Crystal record: CaFe2Sb3O8 (Ama2)

The starting structure is that of Fe2PbSb3O8 (Ama2), with Pb replaced by Ca.

Method
VASP relaxed the atoms and the lattice in PBE+U, with PBE PAW potentials (O, Ca_pv, Fe_pv, Sb), a 520 eV cutoff, Gaussian smearing of 0.05 eV, U = 5.3 eV on Fe d and 4×3×3 k-points along the computed cell's own vectors. r2SCAN was run once at that geometry, with no U, from the same starting spins. The spins are collinear and spin–orbit coupling is left out, so no moment has an orbital part. An atom's moment is the part within a sphere round it, so the atoms' moments needn't add up to the cell's. In a test, such moments on V to Ni lay typically 0.2 to 0.4 μB from measured ordered moments. In a test, a search of spin orders like the one below ended with antiparallel spins for three in four known antiferromagnets, and with parallel ones for seven in eight ferromagnets.

Computing times, on virtual CPUs of a shared server
Method | k-points | Work | Runs | Total CPU time
PBE+U (VASP) | 4×3×3 | 1 cell of 28 atoms, relaxed | 10 | 8.5 h
r2SCAN (VASP) | 4×3×3 | 1 cell of 28 atoms, fixed geometry | 1 | 2.1 h
A total includes any relaxation, mostly from another method's geometry, and further runs for band edges, spin states, other properties or references, whose cells and meshes can differ.

The PBE+U formation energy is against the pure elements, each relaxed by the same method but with no U on Fe. It includes the fitted corrections of Wang et al. (2021) that the Materials Project uses: −0.687 eV for each O and −2.256 eV for each Fe. In a test on known compounds, such values lay typically 0.05 eV per atom from measured enthalpies, and over 0.18 in one case of ten. It doesn't show whether the crystal is stable against other compounds.

Structure
The crystal is orthorhombic (Ama2). Its 28-atom cell in POSCAR format:
CaFe2Sb3O8
1.0
6.3007 0 0
0 6.0244 6.021
0 -6.0244 6.021
O Ca Fe Sb
16 2 4 6
Direct
0.5 0.8255 0.8255
0.022 0.3322 0.6746
0.522 0.6746 0.3322
0 0.8255 0.8255
0.478 0.3322 0.6746
0.978 0.6746 0.3322
0 0.1709 0.1709
0.5 0.1709 0.1709
0.25 0.3545 0.3925
0.75 0.8939 0.129
0.25 0.129 0.8939
0.75 0.3925 0.3545
0.25 0.6657 0.5925
0.75 0.0861 0.8863
0.25 0.8863 0.0861
0.75 0.5925 0.6657
0.25 0.8296 0.345
0.75 0.345 0.8296
0.5 0.5002 0.5002
0 0.9958 0.9958
0.5 0.9958 0.9958
0 0.5002 0.5002
0.75 0.8214 0.6716
0.25 0.6716 0.8214
0.25 0.1784 0.66
0.75 0.1675 0.3274
0.25 0.3274 0.1675
0.75 0.66 0.1784

Spin moments in μB, in the same order of atoms:
PBE+U: −0.06 −0.02 0.02 0.06 0.02 −0.02 0.04 −0.04 0.00 0.00 0.00 0.00 0.00 0.00 0.00 0.00 0.00 0.00 3.74 4.29 −4.29 −3.74 0.00 0.00 0.00 0.00 0.00 0.00
r2SCAN: −0.06 −0.06 0.06 0.06 0.06 −0.06 0.04 −0.04 0.00 0.00 0.00 0.00 0.00 0.00 0.00 0.00 0.00 0.00 3.76 4.03 −4.03 −3.76 0.00 0.00 0.00 0.00 0.00 0.00

Results
Net spin moment of the 28-atom cell: PBE+U gives 0.00 μB, r2SCAN gives 0.00 μB
Formation energy: PBE+U gives −1.915 eV/atom
Volume: PBE+U gives 16.32 Å³ per atom

In PBE+U the state given has antiparallel spins that cancel, and a gap at the computed k-points. Its spins started with sizes of 5 μB on Fe. The crystal was first relaxed from a start with parallel spins, and two other patterns of signs were then tried at that geometry. The lower lay 10 meV per atom of Fe below the first state, so it was relaxed in its turn and is the one given. The first had parallel spins, with a net moment of 18.00 μB for this cell. So small a difference leaves the true order open. The relaxation kept the symmetry of the atoms and their starting spins. Any distortions of under 0.02 Å were then averaged out.